Relaxed structures: Ga2SiS

In Ga2SiS, one Ga atom in 20 was replaced by Zn, Ge or In. All runs used one cell of 40 atoms, in which the atoms and the lattice relaxed.

Zn substituting for Ga in Ga2SiS (I-42d), 1 in 20, spin-polarized, relaxed in r2SCAN:
40
Lattice="2.7865 8.3411 -5.61 8.3076 -2.7801 -5.6353 -2.7355 -8.3412 -5.5851" pbc="T T T"
S 5.6 -2.772 -13.999
Si 8.442 0.053 -13.957
Ga 6.96 -4.25 -12.612
Ga 4.207 -1.309 -12.627
Ga 6.96 1.355 -12.638
Si 5.564 -5.576 -11.218
S 2.82 -2.775 -11.228
S 8.305 -2.81 -11.215
Si 0.074 0.014 -11.176
Si 5.588 0.016 -11.23
S 8.316 2.817 -11.222
Ga 6.917 -6.938 -9.82
Ga 4.243 -4.178 -9.819
Ga 1.392 -1.403 -9.801
Ga 6.884 -1.401 -9.836
Ga 4.251 1.378 -9.817
Ga 6.878 4.185 -9.807
Ga 4.31 -9.738 -9.739
S 2.77 -5.558 -8.446
Si 0.041 -2.78 -8.403
Si 5.558 -2.778 -8.423
S 2.832 -0.031 -8.434
S 8.311 0.005 -8.431
Si 5.55 2.784 -8.414
Ga -1.347 -7.001 -6.992
Ga 1.419 -4.117 -7.011
Ga 6.931 -4.089 -7.011
Ga 4.177 -1.463 -7.014
Zn 1.415 1.27 -7.008
Ga 6.918 1.435 -7.02
Ga 4.164 4.122 -7.02
Si 2.692 2.827 -5.682
S 0.033 -5.553 -5.602
Si 2.781 -2.77 -5.604
S 5.562 -0.005 -5.6
Ga 4.041 1.376 -4.291
Ga 1.436 -1.391 -4.211
Ga 1.429 4.184 -4.21
S 0.018 -2.752 -2.789
Si 2.757 0.012 -2.83

Zn substituting for Ga in Ga2SiS (I-42d), 1 in 20, spin-polarized, relaxed in PBEsol:
40
Lattice="2.7755 8.314 -5.5909 8.2756 -2.772 -5.617 -2.7246 -8.315 -5.5673" pbc="T T T"
S 5.58 -2.762 -13.951
Si 8.418 0.041 -13.897
Ga 6.937 -4.225 -12.568
Ga 4.194 -1.319 -12.583
Ga 6.939 1.361 -12.597
Si 5.541 -5.56 -11.182
S 2.81 -2.77 -11.193
S 8.279 -2.795 -11.18
Si 5.568 0.019 -11.192
S 8.289 2.807 -11.18
Si 0.069 0.016 -11.138
Ga 6.891 -6.926 -9.788
Ga 4.213 -4.168 -9.787
Ga 1.398 -1.4 -9.774
Ga 6.869 -1.398 -9.803
Ga 4.222 1.376 -9.786
Ga 6.867 4.174 -9.775
Ga 4.288 -9.694 -9.706
S 2.753 -5.545 -8.421
Si 0.045 -2.768 -8.373
Si 5.533 -2.769 -8.395
S 2.813 -0.022 -8.404
S 8.28 0.004 -8.403
Si 5.528 2.78 -8.389
Ga -1.342 -6.97 -6.97
Ga 1.418 -4.118 -6.989
Ga 6.902 -4.089 -6.987
Ga 4.162 -1.44 -6.989
Zn 1.409 1.247 -6.986
Ga 6.891 1.419 -7.002
Ga 4.141 4.112 -6.992
Si 2.667 2.798 -5.678
S 0.033 -5.535 -5.586
Si 2.771 -2.758 -5.586
S 5.54 0 -5.586
Ga 4.03 1.377 -4.281
Ga 1.418 -1.39 -4.191
Ga 1.429 4.161 -4.195
S 0.011 -2.745 -2.778
Si 2.749 0.011 -2.82

Ge substituting for Ga in Ga2SiS (I-42d), 1 in 20, spin-polarized, relaxed in r2SCAN:
40
Lattice="2.8381 8.246 -5.6639 8.4096 -2.7475 -5.7137 -2.7365 -8.2458 -5.6135" pbc="T T T"
S 5.72 -2.734 -14.147
Si 8.559 -0.001 -14.144
Ga 7.13 1.302 -12.758
Ga 7.068 -4.208 -12.727
Ga 4.289 -1.318 -12.737
Si 5.711 0.002 -11.375
Si 5.666 -5.517 -11.314
S 2.881 -2.765 -11.314
S 8.443 2.779 -11.339
S 8.291 -2.762 -11.199
Ga 4.403 1.403 -10.006
Ga 4.359 -9.618 -9.89
Ga 7.029 -6.881 -9.923
Ga 4.329 -4.132 -9.905
Ga 1.466 -1.367 -9.889
Ga 6.984 4.17 -9.913
Ga 6.908 -1.359 -9.848
S 3.029 -0.002 -8.638
S 2.867 -5.51 -8.5
Si 5.601 -2.752 -8.452
Si 0.092 -2.718 -8.465
S 8.432 0.021 -8.535
Si 5.657 2.763 -8.524
Ga 1.469 -4.061 -7.078
Ga 7.027 -4.057 -7.091
Ga 4.225 -1.428 -7.061
Ge 1.466 1.254 -7.058
Ga 7.02 1.428 -7.11
Ga 4.227 4.039 -7.113
Ga -1.332 -6.927 -7.043
S 0.06 -5.475 -5.66
Si 2.797 -2.703 -5.654
S 5.624 0.007 -5.664
Si 2.796 2.755 -5.697
Si -2.717 -8.231 -5.61
Ga 4.133 1.37 -4.274
Ga 1.48 4.143 -4.257
Ga 1.432 -1.362 -4.231
S 0.019 -2.74 -2.805
Si 2.794 0.006 -2.85

Ge substituting for Ga in Ga2SiS (I-42d), 1 in 20, spin-polarized, relaxed in PBEsol:
40
Lattice="2.8293 8.2177 -5.6422 8.3868 -2.7387 -5.6912 -2.7289 -8.2173 -5.5923" pbc="T T T"
S 5.705 -2.725 -14.093
Si 8.542 -0.003 -14.084
Ga 7.048 -4.188 -12.682
Ga 4.273 -1.33 -12.69
Ga 7.111 1.308 -12.712
Si 5.652 -5.498 -11.268
S 2.872 -2.757 -11.27
Si 5.694 -0.002 -11.337
S 8.417 2.771 -11.294
S 8.272 -2.745 -11.167
Ga 4.384 1.4 -9.972
Ga 7.022 -6.861 -9.885
Ga 4.307 -4.118 -9.866
Ga 1.472 -1.364 -9.852
Ga 6.975 4.156 -9.877
Ga 4.339 -9.581 -9.846
Ga 6.894 -1.35 -9.805
S 3.017 0.004 -8.595
S 2.86 -5.492 -8.469
S 8.408 0.022 -8.501
Si 5.642 2.754 -8.491
Si 0.093 -2.711 -8.436
Si 5.584 -2.743 -8.415
Ga 1.469 -4.06 -7.055
Ga 7.009 -4.055 -7.059
Ga 7 1.413 -7.08
Ga 4.211 4.032 -7.087
Ga -1.329 -6.893 -7.017
Ga 4.215 -1.41 -7.026
Ge 1.459 1.22 -7.03
Si 2.781 2.742 -5.68
Si -2.709 -8.199 -5.586
S 0.062 -5.455 -5.641
Si 2.787 -2.694 -5.631
S 5.61 0.01 -5.639
Ga 4.13 1.368 -4.261
Ga 1.417 -1.356 -4.215
Ga 1.464 4.125 -4.241
S 0.016 -2.727 -2.793
Si 2.787 0.007 -2.84

In substituting for Ga in Ga2SiS (I-42d), 1 in 20, relaxed in r2SCAN:
40
Lattice="2.7793 8.3285 -5.6432 8.3392 -2.7764 -5.6428 -2.7805 -8.3288 -5.6441" pbc="T T T"
Si 8.259 0.072 -14.206
S 5.553 -2.766 -14.123
Ga 6.916 -4.22 -12.699
Ga 4.185 -1.311 -12.699
Ga 6.95 1.358 -12.711
Si 5.532 -5.552 -11.309
S 2.806 -2.766 -11.296
Si 5.597 0.001 -11.305
S 8.347 2.775 -11.281
S 8.262 -2.857 -11.181
Ga 4.201 -9.717 -9.917
Ga 6.891 -6.921 -9.92
Ga 4.236 -4.166 -9.871
Ga 1.339 -1.403 -9.9
Ga 4.261 1.382 -9.91
Ga 6.883 4.163 -9.878
Ga 6.863 -1.392 -9.843
S 2.86 -0.083 -8.561
S 8.341 0 -8.461
Si 5.558 2.768 -8.474
S 2.775 -5.529 -8.442
Si 5.56 -2.799 -8.442
Si 0 -2.74 -8.446
Ga -1.392 -7.005 -7.056
Ga 6.963 -4.119 -7.053
Ga 6.934 1.435 -7.061
In 1.388 1.452 -7.054
Ga 1.375 -4.09 -7.047
Ga 4.165 -1.484 -7.049
Ga 4.206 4.109 -7.043
S -0.001 -5.556 -5.651
S 5.527 -0.005 -5.668
Si 2.763 -2.777 -5.63
Si 2.861 2.855 -5.555
Ga 1.44 -1.414 -4.196
Ga 4.123 1.388 -4.2
Ga 1.453 4.197 -4.193
S 0 -2.806 -2.807
Si 2.778 -0.004 -2.815
Si 0.002 -0.005 -0.004

In substituting for Ga in Ga2SiS (I-42d), 1 in 20, relaxed in PBEsol:
40
Lattice="2.7722 8.3045 -5.6207 8.3165 -2.7683 -5.6209 -2.7722 -8.3047 -5.621" pbc="T T T"
Si 8.239 0.074 -14.152
S 5.538 -2.758 -14.067
Ga 6.935 1.366 -12.66
Ga 6.897 -4.196 -12.648
Ga 4.175 -1.317 -12.648
Si 5.518 -5.537 -11.264
S 2.801 -2.759 -11.251
Si 5.585 0.001 -11.261
S 8.325 2.768 -11.236
S 8.24 -2.846 -11.138
Ga 4.179 -9.691 -9.876
Ga 6.888 -6.901 -9.882
Ga 1.346 -1.4 -9.861
Ga 4.241 1.377 -9.873
Ga 4.214 -4.154 -9.831
Ga 6.854 -1.387 -9.802
Ga 6.876 4.151 -9.839
S 2.852 -0.081 -8.526
S 2.767 -5.513 -8.41
Si 5.545 -2.791 -8.407
Si 0 -2.731 -8.411
S 8.318 0 -8.427
Si 5.543 2.759 -8.44
Ga -1.388 -6.974 -7.027
Ga 1.372 -4.09 -7.02
Ga 6.945 -4.118 -7.024
Ga 4.152 -1.469 -7.021
In 1.385 1.442 -7.026
Ga 6.915 1.419 -7.032
Ga 4.195 4.106 -7.016
S 0.001 -5.541 -5.629
Si 2.755 -2.77 -5.608
S 5.512 -0.006 -5.645
Si 2.775 8.3 -5.624
Si 2.852 2.848 -5.53
Ga 1.425 -1.411 -4.179
Ga 4.123 1.38 -4.184
Ga 1.436 4.186 -4.175
S 0 -2.799 -2.796
Si 2.77 -0.005 -2.804
